Crystal record: TiPdAgSi (F-43m)

TiPdAgSi was modelled from TiPdAgGa (F-43m; itself made from TiPdZn2 by substitution) by replacing Ga by Si.

The geometry is from PBEsol (VASP, 450 eV cutoff) under symmetry constraints. Single-point runs followed with SCAN (VASP). Values from the machine-learned potential PET-MAD-S 1.6 follow a separate relaxation.

Computing times, on virtual CPUs of a shared server
Method | k-points | One run
PBEsol (VASP) | 11×11×11 | 35 s on 1 CPU
SCAN (VASP) | 11×11×11 | 1.9 min on 1 CPU
PET-MAD-S 1.6 | n/a | under 1 s on 1 CPU
One run is the wall time to compute the 4-atom cell from scratch, at fixed geometry with those k-points, plus any analysis of its bands, orbitals and charges, which differs between methods.

A machine-learned potential finds that this structure, once disturbed, distorts and gains at least 47 meV per atom. The density of states is a broadened average over interpolated bands, and can be 20% or more from the value at the Fermi level itself. The Fermi velocity is from interpolated bands, which at times puts it 10 to 20% too low.

Method | Formation energy (eV/atom) | Volume per atom (Å³) | Density of states at E_F (states/eV per atom) | Mean Fermi velocity (10⁵ m/s)
PBEsol | −0.337 | 14.84 | 0.65 | 2.6
PET-MAD-S 1.6 | −0.236 | 15.04 | n/a | n/a
SCAN | n/a | n/a | 0.59 | 2.8

It has no band gap in PBEsol.

At 0 K, PET-MAD-S 1.6 finds almost no stiffness against one strain.

{"space_group": "F-43m (No. 216)", "abc_angstrom": [6.193, 6.193, 6.193], "angles": [90, 90, 90], "sites": [["Ti", "4a", 0, 0, 0], ["Si", "4d", 0.25, 0.25, 0.75], ["Pd", "4b", 0, 0, 0.5], ["Ag", "4c", 0.25, 0.25, 0.25]]}